Relaxed structures: CoAgCu

Biaxial strain was applied to CoAgCu in the (0001) plane. Positive strain is tensile. The atoms and the rest of the lattice relaxed, so that the only stress is the imposed one.

CoAgCu (P3m1), -1.5% biaxial strain in the (0001) plane, spin-polarized, relaxed in PBEsol (Quantum ESPRESSO) (doubtful):
{"group": "P3m1", "cell": {"a": 2.599, "c": 13.047}, "sites": [["Ag", "1b", "1/3", "2/3", 0.3334], ["Ag", "1b", "1/3", "2/3", 0.8334], ["Co", "1a", 0, 0, 0.0076], ["Co", "1a", 0, 0, 0.5076], ["Cu", "1c", "2/3", "1/3", 0.159], ["Cu", "1c", "2/3", "1/3", 0.6591]]}

CoAgCu (P3m1), -3% biaxial strain in the (0001) plane, spin-polarized, relaxed in PBEsol (Quantum ESPRESSO) (doubtful):
{"group": "P3m1", "cell": {"a": 2.559, "c": 13.193}, "sites": [["Ag", "1b", "1/3", "2/3", 0.3333], ["Ag", "1b", "1/3", "2/3", 0.8334], ["Co", "1a", 0, 0, 0.0075], ["Co", "1a", 0, 0, 0.5075], ["Cu", "1c", "2/3", "1/3", 0.1591], ["Cu", "1c", "2/3", "1/3", 0.6592]]}

CoAgCu (P3m1), -4.5% biaxial strain in the (0001) plane, spin-polarized, relaxed in PBEsol (Quantum ESPRESSO) (doubtful):
{"group": "P3m1", "cell": {"a": 2.52, "c": 6.665}, "sites": [["Ag", "1c", "2/3", "1/3", 0.3333], ["Co", "1a", 0, 0, 0.9849], ["Cu", "1b", "1/3", "2/3", 0.6818]]}

CoAgCu (P3m1), -4.5% biaxial strain in the (0001) plane, other dimensions held, spin-polarized, relaxed in PBEsol (Quantum ESPRESSO) (doubtful):
{"group": "P3m1", "cell": {"a": 2.52, "c": 12.901}, "sites": [["Ag", "1b", "1/3", "2/3", 0.3332], ["Ag", "1b", "1/3", "2/3", 0.8333], ["Co", "1a", 0, 0, 0.0072], ["Co", "1a", 0, 0, 0.5073], ["Cu", "1c", "2/3", "1/3", 0.1594], ["Cu", "1c", "2/3", "1/3", 0.6596]]}
